Relaxed structures: W3MoGe2Si6

The amount of Al in W3MoGe2Si6 was varied, by putting it in place of one Ge atom in cells of 36 and 24 atoms. In each cell the atoms and the lattice relaxed.

W3MoGe2Si6 (C2/m), relaxed in HSE06:
{"group": "C2/m", "cell": {"a": 8.521, "b": 3.229, "c": 12.503, "beta": 106.84}, "sites": [["Ge", "4i", 0.2492, 0, 0.9131], ["Mo", "2d", 0, 0.5, 0.5], ["Si", "4i", 0.0001, 0, 0.337], ["Si", "4i", 0.0063, 0.5, 0.1704], ["Si", "4i", 0.2472, 0, 0.5824], ["W", "2a", 0, 0, 0], ["W", "4i", 0.2488, 0.5, 0.7453]]}

Al substituting for Ge in W3MoGe2Si6 (C2/m), 16.7% Al, relaxed in r2SCAN:
36
Lattice="-4.2765 -4.8417 0.0101 -4.2765 4.8417 0.0101 3.6163 0 -12.0016" pbc="T T T"
W -0.645 -1.622 -11.978
W -0.645 1.622 -11.978
Ge -3.1 -1.589 -10.971
Ge 1.178 0 -10.953
Ge -3.1 1.589 -10.971
Si -1.226 0 -9.956
Si -1.225 -3.223 -9.943
Si -1.225 3.223 -9.943
W 0.57 -1.616 -8.94
W -3.71 0 -8.924
W 0.57 1.616 -8.94
Si -1.873 -1.614 -7.951
Si -1.873 1.614 -7.951
Si -6.149 0 -7.939
Si -4.29 -1.614 -6.972
Si -0.014 0 -6.986
Si -4.29 1.614 -6.972
Mo -2.47 -3.231 -5.993
Mo -2.466 0 -5.995
Mo -2.47 3.231 -5.993
Si -0.644 -1.613 -5.002
Si -4.918 0 -4.997
Si -0.644 1.613 -5.002
Si -3.065 -1.611 -4.024
Si -7.33 0 -3.999
Si -3.065 1.611 -4.024
W -5.494 -1.629 -3.059
W -1.241 0 -3.051
W -5.494 1.629 -3.059
Si -3.697 -3.253 -2.024
Si -3.758 0 -2.014
Si -3.697 3.253 -2.024
Ge -1.842 -1.629 -1.049
Al -6.128 0 -1.03
Ge -1.842 1.629 -1.049
W -0.016 0 0.001

Al substituting for Ge in W3MoGe2Si6 (C2/m), 16.7% Al, relaxed in PBEsol:
36
Lattice="-4.2769 -4.8246 0.0162 -4.2769 4.8246 0.0162 3.6336 0 -11.975" pbc="T T T"
W -0.629 -1.617 -11.945
W -0.629 1.617 -11.945
Ge -3.083 -1.585 -10.938
Ge 1.195 0 -10.928
Ge -3.083 1.585 -10.938
Si -1.214 -3.212 -9.916
Si -1.214 0 -9.927
Si -1.214 3.212 -9.916
W 0.582 -1.61 -8.917
W -3.697 0 -8.895
W 0.582 1.61 -8.917
Si -1.86 -1.608 -7.928
Si -6.136 0 -7.91
Si -1.86 1.608 -7.928
Si -0.005 0 -6.966
Si -4.281 -1.609 -6.946
Si -4.281 1.609 -6.946
Mo -2.461 -3.219 -5.973
Mo -2.457 0 -5.975
Mo -2.461 3.219 -5.973
Si -0.635 -1.607 -4.99
Si -4.91 0 -4.979
Si -0.635 1.607 -4.99
Si -3.062 -1.605 -4.008
Si -7.328 0 -3.981
Si -3.062 1.605 -4.008
W -5.49 -1.623 -3.044
W -1.237 0 -3.041
W -5.49 1.623 -3.044
Si -3.693 -3.239 -2.014
Si -3.753 0 -2.002
Si -3.693 3.239 -2.014
Ge -1.842 -1.622 -1.041
Al -6.128 0 -1.016
Ge -1.842 1.622 -1.041
W -0.016 0 0.001

Al substituting for Ge in W3MoGe2Si6 (C2/m), 16.7% Al, relaxed in HSE06:
36
Lattice="-4.2709 -4.8301 0.0128 -4.2709 4.8301 0.0128 3.619 0 -11.9732" pbc="T T T"
W -0.637 -1.619 -11.946
W -0.637 1.619 -11.946
Ge -3.091 -1.587 -10.942
Ge 1.183 0 -10.928
Ge -3.091 1.587 -10.942
Si -1.217 -3.215 -9.918
Si -1.217 0 -9.931
Si -1.217 3.215 -9.918
W 0.574 -1.611 -8.918
W -3.701 0 -8.9
W 0.574 1.611 -8.918
Si -1.868 -1.61 -7.926
Si -6.138 0 -7.911
Si -1.868 1.61 -7.926
Si -4.275 -1.61 -6.951
Si -0.005 0 -6.967
Si -4.275 1.61 -6.951
Mo -2.463 -3.223 -5.977
Mo -2.459 0 -5.978
Mo -2.463 3.223 -5.977
Si -0.643 -1.61 -4.989
Si -4.913 0 -4.982
Si -0.643 1.61 -4.989
Si -3.056 -1.606 -4.015
Si -7.316 0 -3.99
Si -3.056 1.606 -4.015
W -5.483 -1.625 -3.048
W -1.237 0 -3.042
W -5.483 1.625 -3.048
Si -3.693 -3.243 -2.015
Si -3.752 0 -2.004
Si -3.693 3.243 -2.015
Ge -1.838 -1.624 -1.044
Al -6.119 0 -1.023
Ge -1.838 1.624 -1.044
W -0.015 0 0.001

Al substituting for Ge in W3MoGe2Si6 (C2/m), 25% Al, relaxed in r2SCAN:
24
Lattice="-4.281 1.6135 0.0144 0.0001 6.4544 -0.0007 -0.6484 -1.6122 -11.9767" pbc="T T T"
W -0.648 1.603 -11.961
W -4.918 0.012 -11.948
Ge -3.094 1.639 -10.959
Ge -3.086 4.817 -10.958
Si -1.221 -0.002 -9.93
Si -1.217 3.23 -9.944
W -3.705 3.229 -8.909
W -3.701 6.454 -8.921
Si -1.866 1.617 -7.941
Si -1.866 4.839 -7.942
Si -4.288 1.613 -6.96
Si -4.288 4.843 -6.96
Mo -2.466 3.23 -5.987
Mo -2.464 6.453 -5.986
Si -0.636 1.616 -4.993
Si -0.635 4.839 -5.001
Si -3.068 1.61 -4.01
Si -3.052 4.846 -3.996
W -1.217 0.013 -3.06
W -1.223 3.216 -3.068
Si -3.692 3.251 -2.017
Si -3.747 6.431 -1.99
Ge -1.842 1.608 -1.046
Al -1.858 4.848 -1.043

Al substituting for Ge in W3MoGe2Si6 (C2/m), 25% Al, relaxed in PBEsol:
24
Lattice="-4.2817 1.6078 0.0202 0.0001 6.4316 -0.0007 -0.6324 -1.6067 -11.9451" pbc="T T T"
W -4.903 0.012 -11.911
W -0.631 1.597 -11.93
Ge -3.078 1.631 -10.926
Ge -3.07 4.802 -10.926
Si -1.211 -0.002 -9.904
Si -1.206 3.219 -9.917
W -3.693 3.218 -8.881
W -3.689 6.431 -8.892
Si -1.854 1.611 -7.918
Si -1.853 4.822 -7.92
Si -4.28 1.607 -6.934
Si -4.281 4.826 -6.935
Mo -2.458 3.218 -5.968
Mo -2.456 6.43 -5.967
Si -0.628 1.61 -4.983
Si -0.627 4.822 -4.989
Si -3.065 1.604 -3.996
Si -3.051 4.829 -3.984
W -1.213 0.013 -3.051
W -1.219 3.204 -3.059
Si -3.689 3.237 -2.007
Si -3.744 6.411 -1.981
Ge -1.842 1.603 -1.038
Al -1.858 4.831 -1.036

Al substituting for Ge in W3MoGe2Si6 (C2/m), 25% Al, relaxed in HSE06:
24
Lattice="-4.2762 1.6089 0.0168 0.0003 6.4361 -0.0002 -0.6412 -1.6086 -11.9495" pbc="T T T"
W -4.905 0.011 -11.918
W -4.916 3.207 -11.917
Ge -3.086 1.632 -10.934
Ge -3.078 4.804 -10.932
Si -1.214 -0.002 -9.908
Si -1.209 3.22 -9.922
W -3.697 3.22 -8.887
W -3.693 6.434 -8.898
Si -1.862 1.612 -7.918
Si -1.861 4.824 -7.919
Si -4.276 1.608 -6.94
Si -4.275 4.828 -6.941
Mo -2.46 3.22 -5.973
Mo -2.459 6.434 -5.971
Si -0.636 1.611 -4.981
Si -0.635 4.824 -4.99
Si -3.06 1.605 -4.004
Si -3.045 4.832 -3.991
W -1.212 0.013 -3.053
W -1.217 3.207 -3.061
Si -3.689 3.241 -2.009
Si -3.743 6.414 -1.982
Ge -1.839 1.604 -1.041
Al -1.855 4.834 -1.039
